Relaxed structures: Hf2Zr3N5

In Hf2Zr3N5, every Zr atom was replaced by V, Nb, Mo or Ru. Each began in the structure of Hf2Zr3N5, and the atoms and the lattice relaxed within its symmetry.

Hf2Nb3N5 (I4/mmm), unstable to distortion according to a learned potential, relaxed in LDA (SIESTA):
{"group": "I4/mmm", "cell": {"a": 3.106, "c": 22.238}, "sites": [["Hf", "4e", 0, 0, 0.4027], ["N", "2b", 0, 0, 0.5], ["N", "4e", 0, 0, 0.1026], ["N", "4e", 0, 0, 0.3037], ["Nb", "2a", 0, 0, 0], ["Nb", "4e", 0, 0, 0.2055]]}

Hf2Ru3N5 (I4/mmm), spin-polarized, unstable to distortion according to a learned potential, relaxed in LDA (SIESTA):
{"group": "I4/mmm", "cell": {"a": 3.054, "c": 21.766}, "sites": [["Hf", "4e", 0, 0, 0.3976], ["N", "2b", 0, 0, 0.5], ["N", "4e", 0, 0, 0.0969], ["N", "4e", 0, 0, 0.2904], ["Ru", "2a", 0, 0, 0], ["Ru", "4e", 0, 0, 0.1966]]}

Hf2V3N5 (I4/mmm), held on the lattice of Hf2Zr3N5, relaxed in PBEsol (VASP):
{"group": "I4/mmm", "cell": {"a": 3.198, "c": 22.703}, "sites": [["Hf", "4e", 0, 0, 0.4015], ["N", "2b", 0, 0, 0.5], ["N", "4e", 0, 0, 0.0991], ["N", "4e", 0, 0, 0.2984], ["V", "2a", 0, 0, 0], ["V", "4e", 0, 0, 0.2113]]}

Hf2V3N5 (I4/mmm), held on the lattice of Hf2Zr3N5, relaxed in LDA (SIESTA):
{"group": "I4/mmm", "cell": {"a": 3.184, "c": 22.586}, "sites": [["Hf", "4e", 0, 0, 0.4011], ["N", "2b", 0, 0, 0.5], ["N", "4e", 0, 0, 0.0993], ["N", "4e", 0, 0, 0.2982], ["V", "2a", 0, 0, 0], ["V", "4e", 0, 0, 0.2108]]}
